Relaxed structures from a DFT study of Sn on Si's site in GeSi (F-43m)

They can include metastable forms and reference structures, such as a clean host or a free molecule. Learned potentials proposed many of the starting structures, and made any amorphous part.

A periodic cell (Ge27Si26Sn), relaxed in r2SCAN:
54
Lattice="-8.3202 0 8.3202 0 8.3202 8.3202 -8.3202 8.3202 0" pbc="T T T"
Ge -2.772 2.772 0.001
Ge -5.547 5.549 0.002
Ge -2.768 0.003 2.771
Ge -5.544 2.773 2.773
Ge -0.074 2.857 2.849
Ge -8.315 5.549 2.77
Ge -5.441 8.222 2.877
Si -4.157 4.166 4.158
Si -6.928 6.918 4.183
Si -9.72 9.718 4.178
Ge -5.545 0.003 5.547
Ge -8.316 2.773 5.543
Ge -2.77 2.775 5.546
Ge -11.092 5.549 5.546
Ge -5.546 5.542 5.548
Ge -8.316 8.324 5.546
Ge -5.546 11.092 5.548
Si -6.937 4.181 6.918
Si -9.706 6.942 6.932
Si -4.156 6.938 6.931
Si -12.459 9.718 6.913
Si -6.93 9.712 6.936
Si -9.703 12.487 6.934
Ge -5.468 2.858 8.238
Ge -0.098 8.226 8.218
Ge -8.318 5.549 8.32
Ge -11.094 8.323 8.32
Ge -5.543 8.317 8.319
Ge -8.319 11.092 8.319
Ge -11.095 13.862 8.321
Si -9.717 4.18 9.702
Si -12.454 6.917 9.71
Si -6.93 6.939 9.707
Sn -15.246 9.681 9.707
Si -9.704 9.711 9.707
Si -4.159 9.711 9.707
Si -12.464 12.501 9.709
Si -6.932 12.484 9.706
Si -9.727 15.236 9.702
Ge -11.087 5.542 11.091
Ge -5.544 5.548 11.092
Ge -8.319 8.318 11.094
Ge -11.091 11.093 11.091
Si -9.705 6.938 12.481
Si -12.458 9.717 12.5
Si -6.931 9.711 12.477
Si -15.247 12.501 12.494
Si -9.705 12.489 12.479
Si -12.477 15.262 12.479
Ge -11.09 8.322 13.867
Ge -16.636 13.863 13.864
Si -9.722 9.719 15.234
Si -15.254 15.239 15.231
Si -12.478 12.488 15.254

A periodic cell (Ge64Si63Sn), relaxed in r2SCAN:
128
Lattice="-11.0936 0 11.0936 0 11.0936 11.0936 -11.0936 11.0936 0" pbc="T T T"
Ge -2.772 2.772 -0.001
Ge -8.321 8.32 0.001
Ge -5.545 2.774 2.775
Ge -8.319 5.548 2.775
Ge -2.788 5.561 2.775
Ge -11.092 8.32 2.771
Ge -0.096 2.869 2.87
Ge -8.227 10.998 2.866
Si -4.161 4.161 4.163
Si -6.932 6.936 4.16
Si -9.704 9.679 4.186
Si -12.505 12.48 4.186
Ge -8.319 2.774 5.549
Ge -5.548 5.55 5.546
Ge -13.866 8.32 5.547
Ge -2.775 8.319 5.547
Ge -11.092 11.093 5.548
Ge -8.321 13.865 5.547
Ge -2.788 2.771 5.56
Ge 0 5.559 5.56
Ge -8.323 8.304 5.564
Ge -5.532 11.096 5.561
Si -6.93 4.161 6.932
Si -9.712 6.931 6.936
Si -4.16 6.932 6.934
Si -12.481 9.708 6.935
Si -6.932 9.704 6.932
Si -15.254 12.476 6.932
Si -9.706 12.479 6.935
Si -12.483 15.254 6.933
Ge -8.322 0.001 8.319
Ge -11.094 2.771 8.322
Ge -13.865 5.545 8.321
Ge -2.773 5.547 8.32
Ge -8.319 5.561 8.305
Ge -16.641 8.321 8.321
Ge -11.093 8.324 8.322
Ge -5.547 8.32 8.319
Ge -13.865 11.098 8.323
Ge -8.318 11.092 8.318
Ge -2.79 11.092 8.304
Ge -16.626 13.864 8.306
Ge -11.095 13.869 8.318
Ge -5.55 13.867 8.323
Ge -8.324 16.638 8.324
Si -9.702 4.186 9.68
Si -12.48 6.934 9.707
Si -6.931 6.934 9.705
Si -15.252 9.708 9.706
Si -9.704 9.708 9.708
Si -4.159 9.703 9.705
Si -18 12.48 9.681
Si -12.478 12.484 9.709
Si -6.934 12.477 9.709
Si -15.254 15.254 9.703
Si -9.71 15.251 9.711
Si -12.482 18.028 9.704
Ge -8.224 2.867 10.999
Ge -0.093 10.997 10.999
Ge -11.093 5.545 11.093
Ge -5.534 5.559 11.094
Ge -13.865 8.324 11.094
Ge -8.319 8.318 11.092
Ge -16.638 11.094 11.096
Ge -11.093 11.093 11.093
Ge -5.543 11.092 11.092
Ge -13.87 13.869 11.092
Ge -8.32 13.867 11.095
Ge -11.095 16.645 11.093
Ge -5.549 16.639 11.093
Ge -13.883 19.397 11.096
Si -12.507 4.186 12.484
Si -15.25 6.931 12.474
Si -9.708 6.933 12.479
Si -18 9.68 12.482
Si -12.479 9.708 12.483
Si -6.935 9.709 12.477
Sn -20.801 12.479 12.48
Si -15.251 12.48 12.481
Si -9.706 12.479 12.48
Si -4.16 12.481 12.479
Si -18.001 15.279 12.478
Si -12.477 15.251 12.477
Si -6.934 15.252 12.482
Si -15.256 18.025 12.484
Si -9.705 18.026 12.48
Si -12.507 20.773 12.478
Ge -8.321 5.547 13.866
Ge -16.623 8.303 13.863
Ge -11.094 8.319 13.868
Ge -5.549 8.324 13.866
Ge -13.869 11.091 13.87
Ge -8.319 11.095 13.868
Ge -2.775 11.094 13.865
Ge -16.641 13.865 13.866
Ge -11.092 13.867 13.867
Ge -13.863 16.639 13.864
Si -12.481 6.934 15.255
Si -15.255 9.704 15.255
Si -9.71 9.709 15.252
Si -18.002 12.476 15.279
Si -12.478 12.478 15.252
Si -6.934 12.482 15.254
Si -20.802 15.279 15.279
Si -15.251 15.253 15.251
Si -9.704 15.252 15.253
Si -18.026 18.028 15.253
Si -12.48 18.026 15.252
Si -15.253 20.8 15.254
Ge -8.321 8.324 16.638
Ge -11.096 11.092 16.644
Ge -5.548 11.093 16.639
Ge -13.864 13.867 16.638
Ge -16.641 16.638 16.639
Ge -11.094 16.639 16.639
Si -12.482 9.702 18.027
Si -15.253 12.486 18.027
Si -9.708 12.48 18.026
Si -18.029 15.254 18.029
Si -12.479 15.252 18.027
Si -20.795 18.025 18.023
Si -15.254 18.025 18.027
Si -18.027 20.8 18.027
Ge -22.184 19.396 19.397
Si -12.507 12.473 20.774
Si -15.253 15.253 20.801
Si -18.028 18.026 20.8
Si -20.802 20.773 20.773

A periodic cell (Ge27Si26Sn), relaxed in HSE06:
54
Lattice="-8.3202 0 8.3202 0 8.3202 8.3202 -8.3202 8.3202 0" pbc="T T T"
Ge -2.772 2.772 0.001
Ge -5.547 5.549 0.002
Ge -2.768 0.003 2.771
Ge -5.544 2.773 2.773
Ge -0.074 2.857 2.849
Ge -8.315 5.549 2.77
Ge -5.441 8.222 2.877
Si -4.157 4.166 4.158
Si -6.928 6.918 4.183
Si -9.72 9.718 4.178
Ge -5.545 0.003 5.547
Ge -8.316 2.773 5.543
Ge -2.77 2.775 5.546
Ge -11.092 5.549 5.546
Ge -5.546 5.542 5.548
Ge -8.316 8.324 5.546
Ge -5.546 11.092 5.548
Si -6.937 4.181 6.918
Si -9.706 6.942 6.932
Si -4.156 6.938 6.931
Si -12.459 9.718 6.913
Si -6.93 9.712 6.936
Si -9.703 12.487 6.934
Ge -5.468 2.858 8.238
Ge -0.098 8.226 8.218
Ge -8.318 5.549 8.32
Ge -11.094 8.323 8.32
Ge -5.543 8.317 8.319
Ge -8.319 11.092 8.319
Ge -11.095 13.862 8.321
Si -9.717 4.18 9.702
Si -12.454 6.917 9.71
Si -6.93 6.939 9.707
Sn -15.246 9.681 9.707
Si -9.704 9.711 9.707
Si -4.159 9.711 9.707
Si -12.464 12.501 9.709
Si -6.932 12.484 9.706
Si -9.727 15.236 9.702
Ge -11.087 5.542 11.091
Ge -5.544 5.548 11.092
Ge -8.319 8.318 11.094
Ge -11.091 11.093 11.091
Si -9.705 6.938 12.481
Si -12.458 9.717 12.5
Si -6.931 9.711 12.477
Si -15.247 12.501 12.494
Si -9.705 12.489 12.479
Si -12.477 15.262 12.479
Ge -11.09 8.322 13.867
Ge -16.636 13.863 13.864
Si -9.722 9.719 15.234
Si -15.254 15.239 15.231
Si -12.478 12.488 15.254

A periodic cell (Ge27Si26Sn), relaxed in DD-RSH-CAM:
54
Lattice="-8.3202 0 8.3202 0 8.3202 8.3202 -8.3202 8.3202 0" pbc="T T T"
Ge -2.772 2.772 0.001
Ge -5.547 5.549 0.002
Ge -2.768 0.003 2.771
Ge -5.544 2.773 2.773
Ge -0.074 2.857 2.849
Ge -8.315 5.549 2.77
Ge -5.441 8.222 2.877
Si -4.157 4.166 4.158
Si -6.928 6.918 4.183
Si -9.72 9.718 4.178
Ge -5.545 0.003 5.547
Ge -8.316 2.773 5.543
Ge -2.77 2.775 5.546
Ge -11.092 5.549 5.546
Ge -5.546 5.542 5.548
Ge -8.316 8.324 5.546
Ge -5.546 11.092 5.548
Si -6.937 4.181 6.918
Si -9.706 6.942 6.932
Si -4.156 6.938 6.931
Si -12.459 9.718 6.913
Si -6.93 9.712 6.936
Si -9.703 12.487 6.934
Ge -5.468 2.858 8.238
Ge -0.098 8.226 8.218
Ge -8.318 5.549 8.32
Ge -11.094 8.323 8.32
Ge -5.543 8.317 8.319
Ge -8.319 11.092 8.319
Ge -11.095 13.862 8.321
Si -9.717 4.18 9.702
Si -12.454 6.917 9.71
Si -6.93 6.939 9.707
Sn -15.246 9.681 9.707
Si -9.704 9.711 9.707
Si -4.159 9.711 9.707
Si -12.464 12.501 9.709
Si -6.932 12.484 9.706
Si -9.727 15.236 9.702
Ge -11.087 5.542 11.091
Ge -5.544 5.548 11.092
Ge -8.319 8.318 11.094
Ge -11.091 11.093 11.091
Si -9.705 6.938 12.481
Si -12.458 9.717 12.5
Si -6.931 9.711 12.477
Si -15.247 12.501 12.494
Si -9.705 12.489 12.479
Si -12.477 15.262 12.479
Ge -11.09 8.322 13.867
Ge -16.636 13.863 13.864
Si -9.722 9.719 15.234
Si -15.254 15.239 15.231
Si -12.478 12.488 15.254
